Relaxed structures: Nb2O5

Biaxial strain was applied to Nb2O5 in the (010) plane. Positive strain is tensile. The atoms and the rest of the lattice relaxed, so that the only stress is the imposed one.

Nb2O5 (Pmm2), -1.6% biaxial strain in the (010) plane, relaxed in PBEsol (VASP):
{"group": "Pmm2", "cell": {"a": 3.747, "b": 7.391, "c": 6.085}, "sites": [["Nb", "1a", 0, 0, 0.4575], ["Nb", "1b", 0, 0.5, 0.5227], ["Nb", "2g", 0, 0.253, 0.9964], ["O", "1a", 0, 0, 0.1079], ["O", "1b", 0, 0.5, 0.8576], ["O", "1c", 0.5, 0, 0.4163], ["O", "1d", 0.5, 0.5, 0.5648], ["O", "2g", 0, 0.1664, 0.7072], ["O", "2g", 0, 0.2934, 0.3364], ["O", "2h", 0.5, 0.2874, 0.0336]]}

Nb2O5 (Pmm2), -0.8% biaxial strain in the (010) plane, relaxed in PBEsol (VASP):
{"group": "Pmm2", "cell": {"a": 3.777, "b": 7.352, "c": 6.135}, "sites": [["Nb", "1a", 0, 0, 0.4576], ["Nb", "1b", 0, 0.5, 0.524], ["Nb", "2g", 0, 0.2527, 0.9959], ["O", "1a", 0, 0, 0.1107], ["O", "1b", 0, 0.5, 0.8578], ["O", "1c", 0.5, 0, 0.4215], ["O", "1d", 0.5, 0.5, 0.563], ["O", "2g", 0, 0.1672, 0.7074], ["O", "2g", 0, 0.2942, 0.3354], ["O", "2h", 0.5, 0.2834, 0.031]]}

Nb2O5 (Pmm2), +0.8% biaxial strain in the (010) plane, relaxed in PBEsol (VASP):
{"group": "Pmm2", "cell": {"a": 3.838, "b": 7.277, "c": 6.234}, "sites": [["Nb", "1a", 0, 0, 0.4572], ["Nb", "1b", 0, 0.5, 0.5263], ["Nb", "2g", 0, 0.2517, 0.9942], ["O", "1a", 0, 0, 0.1163], ["O", "1b", 0, 0.5, 0.8589], ["O", "1c", 0.5, 0, 0.4309], ["O", "1d", 0.5, 0.5, 0.5607], ["O", "2g", 0, 0.1687, 0.7077], ["O", "2g", 0, 0.2954, 0.3342], ["O", "2h", 0.5, 0.2753, 0.0257]]}

Nb2O5 (Pmm2), +1.6% biaxial strain in the (010) plane, relaxed in PBEsol (VASP):
{"group": "Pmm2", "cell": {"a": 3.869, "b": 7.242, "c": 6.283}, "sites": [["Nb", "1a", 0, 0, 0.4567], ["Nb", "1b", 0, 0.5, 0.5272], ["Nb", "2g", 0, 0.251, 0.9929], ["O", "1a", 0, 0, 0.1192], ["O", "1b", 0, 0.5, 0.86], ["O", "1c", 0.5, 0, 0.4351], ["O", "1d", 0.5, 0.5, 0.5601], ["O", "2g", 0, 0.1694, 0.7079], ["O", "2g", 0, 0.2957, 0.3341], ["O", "2h", 0.5, 0.2713, 0.023]]}

Nb2O5 (Pmm2), +1.6% biaxial strain in the (010) plane, other dimensions held, relaxed in PBEsol (VASP):
{"group": "Pmm2", "cell": {"a": 3.869, "b": 7.314, "c": 6.283}, "sites": [["Nb", "1a", 0, 0, 0.4571], ["Nb", "1b", 0, 0.5, 0.5253], ["Nb", "2g", 0, 0.2507, 0.9924], ["O", "1a", 0, 0, 0.1194], ["O", "1b", 0, 0.5, 0.8604], ["O", "1c", 0.5, 0, 0.436], ["O", "1d", 0.5, 0.5, 0.559], ["O", "2g", 0, 0.168, 0.7087], ["O", "2g", 0, 0.2961, 0.3347], ["O", "2h", 0.5, 0.2707, 0.0227]]}
